Relaxed structures: BaV3O8

Biaxial strain was applied to BaV3O8 in the (001) plane. Positive strain is tensile. Indices refer to the conventional cell of the ordered crystal (C2/m). The atoms and the rest of the lattice relaxed, so that the only stress is the imposed one.

BaV3O8 (C2/m), -1% biaxial strain in the (001) plane, spin-polarized, relaxed in r2SCAN (VASP):
{"group": "C2/m", "cell": {"a": 8.653, "b": 5.466, "c": 7.595, "beta": 93.95}, "sites": [["Ba", "2a", 0, 0, 0], ["O", "4i", 0.1862, 0.5, 0.088], ["O", "4i", 0.2173, 0, 0.5538], ["O", "8j", 0.0187, 0.2378, 0.3189], ["V", "2c", 0, 0, 0.5], ["V", "4i", 0.131, 0.5, 0.2939]]}

BaV3O8 (C2/m), -1% biaxial strain in the (001) plane, spin-polarized, relaxed in PBEsol (VASP):
{"group": "C2/m", "cell": {"a": 8.701, "b": 5.479, "c": 7.464, "beta": 93.29}, "sites": [["Ba", "2a", 0, 0, 0], ["O", "4i", 0.1871, 0.5, 0.0786], ["O", "4i", 0.2127, 0, 0.5599], ["O", "8j", 0.025, 0.237, 0.3195], ["V", "2c", 0, 0, 0.5], ["V", "4i", 0.1342, 0.5, 0.2894]]}

BaV3O8 (C2/m), +1% biaxial strain in the (001) plane, spin-polarized, relaxed in r2SCAN (VASP):
{"group": "C2/m", "cell": {"a": 8.826, "b": 5.576, "c": 7.477, "beta": 92.93}, "sites": [["Ba", "2a", 0, 0, 0], ["O", "4i", 0.186, 0.5, 0.0803], ["O", "4i", 0.2112, 0, 0.5646], ["O", "8j", 0.0282, 0.2378, 0.3205], ["V", "2c", 0, 0, 0.5], ["V", "4i", 0.1348, 0.5, 0.2911]]}

BaV3O8 (C2/m), +1% biaxial strain in the (001) plane, spin-polarized, relaxed in PBEsol (VASP):
{"group": "C2/m", "cell": {"a": 8.877, "b": 5.59, "c": 7.328, "beta": 91.93}, "sites": [["Ba", "2a", 0, 0, 0], ["O", "4i", 0.1873, 0.5, 0.0682], ["O", "4i", 0.2051, 0, 0.5744], ["O", "8j", 0.0359, 0.237, 0.3211], ["V", "2c", 0, 0, 0.5], ["V", "4i", 0.139, 0.5, 0.2852]]}

BaV3O8 (C2/m), +2% biaxial strain in the (001) plane, spin-polarized, relaxed in r2SCAN (VASP):
{"group": "C2/m", "cell": {"a": 8.913, "b": 5.632, "c": 7.409, "beta": 92.25}, "sites": [["Ba", "2a", 0, 0, 0], ["O", "4i", 0.1858, 0.5, 0.0748], ["O", "4i", 0.2074, 0, 0.5719], ["O", "8j", 0.0338, 0.2377, 0.3215], ["V", "2c", 0, 0, 0.5], ["V", "4i", 0.1373, 0.5, 0.2889]]}

BaV3O8 (C2/m), +2% biaxial strain in the (001) plane, spin-polarized, relaxed in PBEsol (VASP):
{"group": "C2/m", "cell": {"a": 8.967, "b": 5.645, "c": 7.239, "beta": 90.94}, "sites": [["Ba", "2a", 0, 0, 0], ["O", "4i", 0.1867, 0.5, 0.0595], ["O", "4i", 0.1992, 0, 0.5863], ["O", "8j", 0.0433, 0.237, 0.3221], ["V", "2c", 0, 0, 0.5], ["V", "4i", 0.1427, 0.5, 0.2812]]}

BaV3O8 (C2/m), +2% biaxial strain in the (001) plane, other dimensions held, spin-polarized, relaxed in r2SCAN (VASP):
{"group": "C2/m", "cell": {"a": 8.915, "b": 5.632, "c": 7.539, "beta": 93.51}, "sites": [["Ba", "2a", 0, 0, 0], ["O", "4i", 0.1827, 0.5, 0.0821], ["O", "4i", 0.209, 0, 0.569], ["O", "8j", 0.0309, 0.2375, 0.3227], ["V", "2c", 0, 0, 0.5], ["V", "4i", 0.1345, 0.5, 0.2918]]}

BaV3O8 (C2/m), +2% biaxial strain in the (001) plane, other dimensions held, spin-polarized, relaxed in PBEsol (VASP):
{"group": "C2/m", "cell": {"a": 8.965, "b": 5.645, "c": 7.399, "beta": 92.72}, "sites": [["Ba", "2a", 0, 0, 0], ["O", "4i", 0.1836, 0.5, 0.0715], ["O", "4i", 0.2032, 0, 0.578], ["O", "8j", 0.0379, 0.2369, 0.3234], ["V", "2c", 0, 0, 0.5], ["V", "4i", 0.1383, 0.5, 0.2867]]}
